Relaxed structures: SrZnSn

In SrZnSn, one Zn atom in 8 was replaced by Mg or Al. All runs used one cell of 24 atoms, in which the atoms and the lattice relaxed.

SrZnSn (P63/mmc), relaxed in r2SCAN (our DFT code):
{"group": "P6_3/mmc", "cell": {"a": 4.605, "c": 9.218}, "sites": [["Sn", "2d", "1/3", "2/3", 0.75], ["Sr", "2a", 0, 0, 0], ["Zn", "2c", "1/3", "2/3", 0.25]]}

SrZnSn (P63/mmc), relaxed in PBEsol (our DFT code):
{"group": "P6_3/mmc", "cell": {"a": 4.586, "c": 8.931}, "sites": [["Sn", "2c", "1/3", "2/3", 0.25], ["Sr", "2a", 0, 0, 0], ["Zn", "2d", "1/3", "2/3", 0.75]]}

SrZnSn (P63/mmc), relaxed in vdW-DF2 (VASP):
{"group": "P6_3/mmc", "cell": {"a": 4.793, "c": 9.36}, "sites": [["Sn", "2d", "1/3", "2/3", 0.75], ["Sr", "2a", 0, 0, 0], ["Zn", "2c", "1/3", "2/3", 0.25]]}

SrZnSn (P63/mmc), relaxed in r2SCAN+D3(BJ)-ATM (our DFT code):
{"group": "P6_3/mmc", "cell": {"a": 4.589, "c": 9.122}, "sites": [["Sn", "2c", "1/3", "2/3", 0.25], ["Sr", "2a", 0, 0, 0], ["Zn", "2d", "1/3", "2/3", 0.75]]}

SrZnSn (P63/mmc), relaxed in HSE06 (our DFT code):
{"group": "P6_3/mmc", "cell": {"a": 4.643, "c": 9.162}, "sites": [["Sn", "2c", "1/3", "2/3", 0.25], ["Sr", "2a", 0, 0, 0], ["Zn", "2d", "1/3", "2/3", 0.75]]}

Mg substituting for Zn in SrZnSn (P63/mmc), 1 in 8, relaxed in r2SCAN (our DFT code):
{"group": "P-6m2", "cell": {"a": 9.295, "c": 9.169}, "sites": [["Mg", "1a", 0, 0, 0], ["Sn", "1b", 0, 0, 0.5], ["Sn", "1e", "2/3", "1/3", 0], ["Sn", "3j", 0.1702, 0.3405, 0], ["Sn", "3k", 0.0004, 0.5002, 0.5], ["Sr", "2h", "1/3", "2/3", 0.2501], ["Sr", "6n", 0.3383, 0.1691, 0.2513], ["Zn", "1f", "2/3", "1/3", 0.5], ["Zn", "3j", 0.001, 0.5005, 0], ["Zn", "3k", 0.1664, 0.3329, 0.5]]}

Mg substituting for Zn in SrZnSn (P63/mmc), 1 in 8, relaxed in PBEsol (our DFT code):
{"group": "P-6m2", "cell": {"a": 9.259, "c": 8.872}, "sites": [["Mg", "1b", 0, 0, 0.5], ["Sn", "1a", 0, 0, 0], ["Sn", "1f", "2/3", "1/3", 0.5], ["Sn", "3j", 0.0002, 0.5001, 0], ["Sn", "3k", 0.1706, 0.3412, 0.5], ["Sr", "2h", "1/3", "2/3", 0.2492], ["Sr", "6n", 0.3383, 0.1691, 0.2488], ["Zn", "1e", "2/3", "1/3", 0], ["Zn", "3j", 0.1664, 0.3329, 0], ["Zn", "3k", 0.0006, 0.5003, 0.5]]}

Mg substituting for Zn in SrZnSn (P63/mmc), 1 in 8, relaxed in vdW-DF2 (VASP):
{"group": "P-6m2", "cell": {"a": 9.638, "c": 9.35}, "sites": [["Mg", "1b", 0, 0, 0.5], ["Sn", "1a", 0, 0, 0], ["Sn", "1f", "2/3", "1/3", 0.5], ["Sn", "3j", 0.0007, 0.5004, 0], ["Sn", "3k", 0.168, 0.3361, 0.5], ["Sr", "2h", "1/3", "2/3", 0.2517], ["Sr", "6n", 0.339, 0.1695, 0.2482], ["Zn", "1e", "2/3", "1/3", 0], ["Zn", "3j", 0.1664, 0.3328, 0], ["Zn", "3k", 0.002, 0.501, 0.5]]}

Mg substituting for Zn in SrZnSn (P63/mmc), 1 in 8, relaxed in r2SCAN+D3(BJ)-ATM (our DFT code):
{"group": "P-6m2", "cell": {"a": 9.264, "c": 9.069}, "sites": [["Mg", "1a", 0, 0, 0], ["Sn", "1b", 0, 0, 0.5], ["Sn", "1e", "2/3", "1/3", 0], ["Sn", "3j", 0.1702, 0.3404, 0], ["Sn", "3k", 0.0004, 0.5002, 0.5], ["Sr", "2h", "1/3", "2/3", 0.2502], ["Sr", "6n", 0.3382, 0.1691, 0.2513], ["Zn", "1f", "2/3", "1/3", 0.5], ["Zn", "3j", 0.0009, 0.5005, 0], ["Zn", "3k", 0.1665, 0.3329, 0.5]]}

Mg substituting for Zn in SrZnSn (P63/mmc), 1 in 8, relaxed in HSE06 (our DFT code):
{"group": "P-6m2", "cell": {"a": 9.361, "c": 9.12}, "sites": [["Mg", "1b", 0, 0, 0.5], ["Sn", "1a", 0, 0, 0], ["Sn", "1f", "2/3", "1/3", 0.5], ["Sn", "3j", 0.0003, 0.5001, 0], ["Sn", "3k", 0.1699, 0.3398, 0.5], ["Sr", "2h", "1/3", "2/3", 0.2501], ["Sr", "6n", 0.3375, 0.1687, 0.249], ["Zn", "1e", "2/3", "1/3", 0], ["Zn", "3j", 0.1665, 0.333, 0], ["Zn", "3k", 0.0009, 0.5004, 0.5]]}

Al substituting for Zn in SrZnSn (P63/mmc), 1 in 8, relaxed in r2SCAN (our DFT code):
{"group": "P-6m2", "cell": {"a": 9.175, "c": 9.363}, "sites": [["Al", "1f", "2/3", "1/3", 0.5], ["Sn", "1b", 0, 0, 0.5], ["Sn", "1e", "2/3", "1/3", 0], ["Sn", "3j", 0.1666, 0.3333, 0], ["Sn", "3k", 0.0039, 0.502, 0.5], ["Sr", "2h", "1/3", "2/3", 0.2461], ["Sr", "6n", 0.3324, 0.1662, 0.2467], ["Zn", "1a", 0, 0, 0], ["Zn", "3j", 0.5, 0, 0], ["Zn", "3k", 0.1651, 0.3302, 0.5]]}

Al substituting for Zn in SrZnSn (P63/mmc), 1 in 8, relaxed in PBEsol (our DFT code):
{"group": "P-6m2", "cell": {"a": 9.147, "c": 9.056}, "sites": [["Al", "1d", "1/3", "2/3", 0.5], ["Sn", "1b", 0, 0, 0.5], ["Sn", "1c", "1/3", "2/3", 0], ["Sn", "3j", 0.3336, 0.1668, 0], ["Sn", "3k", 0.5019, 0.0038, 0.5], ["Sr", "2i", "2/3", "1/3", 0.247], ["Sr", "6n", 0.166, 0.332, 0.2466], ["Zn", "1a", 0, 0, 0], ["Zn", "3j", 0.0001, 0.5, 0], ["Zn", "3k", 0.3302, 0.1651, 0.5]]}

Al substituting for Zn in SrZnSn (P63/mmc), 1 in 8, relaxed in vdW-DF2 (VASP):
{"group": "P-6m2", "cell": {"a": 9.588, "c": 9.411}, "sites": [["Al", "1f", "2/3", "1/3", 0.5], ["Sn", "1b", 0, 0, 0.5], ["Sn", "1e", "2/3", "1/3", 0], ["Sn", "3j", 0.1669, 0.3339, 0], ["Sn", "3k", 0.0002, 0.5001, 0.5], ["Sr", "2h", "1/3", "2/3", 0.2477], ["Sr", "6n", 0.3317, 0.1659, 0.2457], ["Zn", "1a", 0, 0, 0], ["Zn", "3j", 0.5001, 0.0001, 0], ["Zn", "3k", 0.1647, 0.3295, 0.5]]}

Al substituting for Zn in SrZnSn (P63/mmc), 1 in 8, relaxed in r2SCAN+D3(BJ)-ATM (our DFT code):
{"group": "P-6m2", "cell": {"a": 9.145, "c": 9.268}, "sites": [["Al", "1b", 0, 0, 0.5], ["Sn", "1a", 0, 0, 0], ["Sn", "1f", "2/3", "1/3", 0.5], ["Sn", "3j", 0, 0.5, 0], ["Sn", "3k", 0.1686, 0.3372, 0.5], ["Sr", "2h", "1/3", "2/3", 0.2463], ["Sr", "6n", 0.3344, 0.1672, 0.2467], ["Zn", "1e", "2/3", "1/3", 0], ["Zn", "3j", 0.1667, 0.3333, 0], ["Zn", "3k", 0.5015, 0.0031, 0.5]]}

Al substituting for Zn in SrZnSn (P63/mmc), 1 in 8, relaxed in HSE06 (our DFT code):
{"group": "P-6m2", "cell": {"a": 9.242, "c": 9.315}, "sites": [["Al", "1b", 0, 0, 0.5], ["Sn", "1a", 0, 0, 0], ["Sn", "1f", "2/3", "1/3", 0.5], ["Sn", "3j", 0.5, 0.0001, 0], ["Sn", "3k", 0.1678, 0.3357, 0.5], ["Sr", "2h", "1/3", "2/3", 0.2458], ["Sr", "6n", 0.3337, 0.1668, 0.2465], ["Zn", "1e", "2/3", "1/3", 0], ["Zn", "3j", 0.1667, 0.3333, 0], ["Zn", "3k", 0.5016, 0.0032, 0.5]]}
